Relaxed structures: Ni4MnCu3

The amount of Pd in Ni4MnCu3 was varied, by putting it in place of one Cu atom (next to 4 Cu and 8 Ni) in cells of 32 and 16 atoms. In each cell the atoms and the lattice relaxed.

Ni4MnCu3 (I4/mmm), spin-polarized, relaxed in r2SCAN (VASP):
{"group": "I4/mmm", "cell": {"a": 5.09, "c": 6.915}, "sites": [["Cu", "2b", 0, 0, 0.5], ["Cu", "4c", 0, 0.5, 0], ["Mn", "2a", 0, 0, 0], ["Ni", "8f", 0.25, 0.25, 0.25]]}

Pd substituting for Cu (next to 4 Cu and 8 Ni) in Ni4MnCu3 (I4/mmm), 8.33% Pd, spin-polarized, relaxed in PBE (VASP):
{"group": "I4/mmm", "cell": {"a": 7.276, "c": 14.093}, "sites": [["Cu", "2b", 0, 0, 0.5], ["Cu", "4d", 0, 0.5, 0.25], ["Cu", "8f", 0.25, 0.25, 0.25], ["Cu", "8h", 0.2465, 0.2465, 0.5], ["Mn", "4c", 0, 0.5, 0], ["Mn", "4e", 0, 0, 0.2494], ["Ni", "16n", 0, 0.2493, 0.3743], ["Ni", "16n", 0, 0.2536, 0.1263], ["Pd", "2a", 0, 0, 0]]}

Pd substituting for Cu (next to 4 Cu and 8 Ni) in Ni4MnCu3 (I4/mmm), 16.7% Pd, spin-polarized, relaxed in PBE (VASP):
{"group": "P4/mmm", "cell": {"a": 5.166, "c": 7.08}, "sites": [["Cu", "1c", 0.5, 0.5, 0], ["Cu", "2e", 0, 0.5, 0.5], ["Cu", "2f", 0, 0.5, 0], ["Mn", "1a", 0, 0, 0], ["Mn", "1d", 0.5, 0.5, 0.5], ["Ni", "8r", 0.2528, 0.2528, 0.246], ["Pd", "1b", 0, 0, 0.5]]}

Pd substituting for Cu (next to 4 Cu and 8 Ni) in Ni4MnCu3 (I4/mmm), 16.7% Pd, spin-polarized, relaxed in r2SCAN (VASP):
{"group": "P4/mmm", "cell": {"a": 5.118, "c": 7.009}, "sites": [["Cu", "1c", 0.5, 0.5, 0], ["Cu", "2e", 0, 0.5, 0.5], ["Cu", "2f", 0, 0.5, 0], ["Mn", "1a", 0, 0, 0], ["Mn", "1d", 0.5, 0.5, 0.5], ["Ni", "8r", 0.2529, 0.2529, 0.2455], ["Pd", "1b", 0, 0, 0.5]]}
